Relaxed structures: PtPdTe4

In PtPdTe4, one Te atom in 16 (next to 3 Pt) was replaced by S, Se or Br. All runs used one cell of 24 atoms, in which the atoms and the lattice relaxed.

PtPdTe4 (P-3m1), relaxed in PBEsol (VASP):
{"group": "P-3m1", "cell": {"a": 4.04, "c": 10.23}, "sites": [["Pd", "1a", 0, 0, 0], ["Pt", "1b", 0, 0, 0.5], ["Te", "2d", "1/3", "2/3", 0.1316], ["Te", "2d", "1/3", "2/3", 0.6324]]}

S substituting for Te (next to 3 Pt) in PtPdTe4 (P-3m1), 1 in 16, relaxed in PBEsol (VASP):
{"group": "P3m1", "cell": {"a": 8.016, "c": 10.237}, "sites": [["Pd", "1c", "2/3", "1/3", 0.0013], ["Pd", "3d", 0.1667, 0.3334, 0.0003], ["Pt", "1c", "2/3", "1/3", 0.4994], ["Pt", "3d", 0.162, 0.324, 0.4962], ["S", "1a", 0, 0, 0.3941], ["Te", "1a", 0, 0, 0.8688], ["Te", "1b", "1/3", "2/3", 0.1324], ["Te", "1b", "1/3", "2/3", 0.6177], ["Te", "3d", 0.3327, 0.1663, 0.1344], ["Te", "3d", 0.3346, 0.1673, 0.6336], ["Te", "3d", 0.5004, 0.0009, 0.8674], ["Te", "3d", 0.5012, 0.0024, 0.3635]]}

Se substituting for Te (next to 3 Pt) in PtPdTe4 (P-3m1), 1 in 16, relaxed in PBEsol (VASP):
{"group": "P3m1", "cell": {"a": 8.045, "c": 10.209}, "sites": [["Pd", "1c", "2/3", "1/3", 0.0021], ["Pd", "3d", 0.1666, 0.3332, 0.0004], ["Pt", "1c", "2/3", "1/3", 0.4993], ["Pt", "3d", 0.1646, 0.3291, 0.4976], ["Se", "1a", 0, 0, 0.3798], ["Te", "1a", 0, 0, 0.8685], ["Te", "1b", "1/3", "2/3", 0.1321], ["Te", "1b", "1/3", "2/3", 0.6246], ["Te", "3d", 0.3317, 0.1659, 0.1342], ["Te", "3d", 0.3336, 0.1668, 0.6324], ["Te", "3d", 0.5005, 0.0009, 0.8683], ["Te", "3d", 0.5005, 0.0011, 0.365]]}

Br substituting for Te (next to 3 Pt) in PtPdTe4 (P-3m1), 1 in 16, relaxed in PBEsol (VASP):
{"group": "P3m1", "cell": {"a": 8.061, "c": 10.265}, "sites": [["Br", "1a", 0, 0, 0.3653], ["Pd", "1c", "2/3", "1/3", 0.9963], ["Pd", "3d", 0.1666, 0.3333, 0.0005], ["Pt", "1c", "2/3", "1/3", 0.5012], ["Pt", "3d", 0.1694, 0.3387, 0.5025], ["Te", "1a", 0, 0, 0.8686], ["Te", "1b", "1/3", "2/3", 0.1321], ["Te", "1b", "1/3", "2/3", 0.6327], ["Te", "3d", 0.0004, 0.5002, 0.3686], ["Te", "3d", 0.0022, 0.5011, 0.8671], ["Te", "3d", 0.3322, 0.1661, 0.6327], ["Te", "3d", 0.3369, 0.1685, 0.1299]]}
